Computed properties of Ta4C (I41/amd)

Ta4C was derived from V4C (I41/amd) by replacing V by Ta.

Structure relaxed by r2SCAN in our DFT code. Relaxed separately: the hybrid HSE06 (our DFT code), PBEsol (our DFT code) and the hybrid HSE03+SOC (our DFT code).

Computing times, on virtual CPUs of a shared AMD EPYC server
Method | k-points | One run
r2SCAN (our DFT code) | 7×7×7 | 68 s on 1 CPU
r2SCAN (VASP) | 7×7×7 | not given
PBEsol (our DFT code) | 7×7×7 | 30 s on 1 CPU
r2SCAN (our DFT code, second run) | 7×7×7 | 38 s on 1 CPU
HSE06 (our DFT code) | 7×7×7 | 52 s on 8 CPUs
HSE03+SOC (our DFT code) | 7×7×7 | 4.8 min on 16 CPUs
One run is the wall time to compute the 10-atom cell from scratch, at fixed geometry with those k-points, plus any analysis of its bands, orbitals and charges, which differs between methods.

A machine-learned potential finds that this structure, once disturbed, distorts and gains at least 210 meV per atom. The formation energy's elemental references include diamond-cubic C. HSE06 tends to make a metal's bands too wide and its moments too large, so a GGA is often nearer to measurement. HSE03+SOC tends to make a metal's bands too wide and its moments too large, so a GGA is often nearer to measurement. HSE03 is the screened hybrid HSE with about the range that was first printed for it, which is shorter than HSE06's. The density of states is a broadened average over interpolated bands, and can be 20% or more from the value at the Fermi level itself.

{"space_group": "I41/amd (No. 141, origin choice 1)", "abc_angstrom": [7.167, 7.167, 6.079], "angles": [90, 90, 90], "sites": [["C", "4a", 0, 0, 0], ["Ta", "16h", 0.2972, 0, 0.0909]]}

Property | r2SCAN | HSE06 | PBEsol | HSE03+SOC
Formation energy (eV/atom) | −0.090 | −0.137 | −0.064 | n/a
Volume per atom (Å³) | 15.61 | 15.57 | 15.36 | 15.59
Bulk modulus (GPa) | n/a | n/a | 244 | n/a
Density of states at E_F (states/eV per atom) | 0.47 | 0.31 | 0.52 | 0.38
Highest phonon at Γ (cm⁻¹) | n/a | 634 | 626 | n/a

It has no band gap in r2SCAN, and the states at the Fermi level are mainly Ta d. It has none in HSE06 or HSE03+SOC either.

At 0 K, PBEsol finds no imaginary vibration at the zone centre.